Relaxed structures: Ca4PSbO

One point defect at a time was put into Ca4PSbO: O vacancy; Ca vacancy (6-fold site). The perfect cell has 35 atoms. Its lattice was held, and the atoms relaxed.

A neutral O vacancy in Ca4PSbO (I4mm), 35-atom cell, relaxed in PBEsol (Quantum ESPRESSO):
{"group": "I4", "cell": {"a": 10.121, "c": 15.869}, "sites": [["Ca", "2a", 0, 0, 0.13], ["Ca", "2a", 0, 0, 0.4859], ["Ca", "4b", 0, 0.5, 0.2932], ["Ca", "8c", 0.099, 0.7999, 0.7936], ["Ca", "8c", 0.1001, 0.3009, 0.9879], ["Ca", "8c", 0.1018, 0.7968, 0.2958], ["Ca", "8c", 0.1026, 0.2992, 0.6358], ["O", "8c", 0.1003, 0.3, 0.7808], ["P", "2a", 0, 0, 0.6676], ["P", "8c", 0.0988, 0.2961, 0.1688], ["Sb", "2a", 0, 0, 0.9383], ["Sb", "8c", 0.1008, 0.3018, 0.4401]]}

A neutral Ca vacancy (6-fold site) in Ca4PSbO (I4mm), 35-atom cell, relaxed in PBEsol (Quantum ESPRESSO):
{"group": "I4", "cell": {"a": 10.121, "c": 15.869}, "sites": [["Ca", "2a", 0, 0, 0.4613], ["Ca", "4b", 0, 0.5, 0.2935], ["Ca", "8c", 0.0912, 0.2893, 0.637], ["Ca", "8c", 0.0976, 0.803, 0.2815], ["Ca", "8c", 0.0993, 0.7996, 0.7969], ["Ca", "8c", 0.0999, 0.2949, 0.9907], ["O", "2a", 0, 0, 0.3144], ["O", "8c", 0.1031, 0.2995, 0.7826], ["P", "2a", 0, 0, 0.6666], ["P", "8c", 0.1091, 0.3149, 0.1691], ["Sb", "2a", 0, 0, 0.9426], ["Sb", "8c", 0.0991, 0.3023, 0.4401]]}
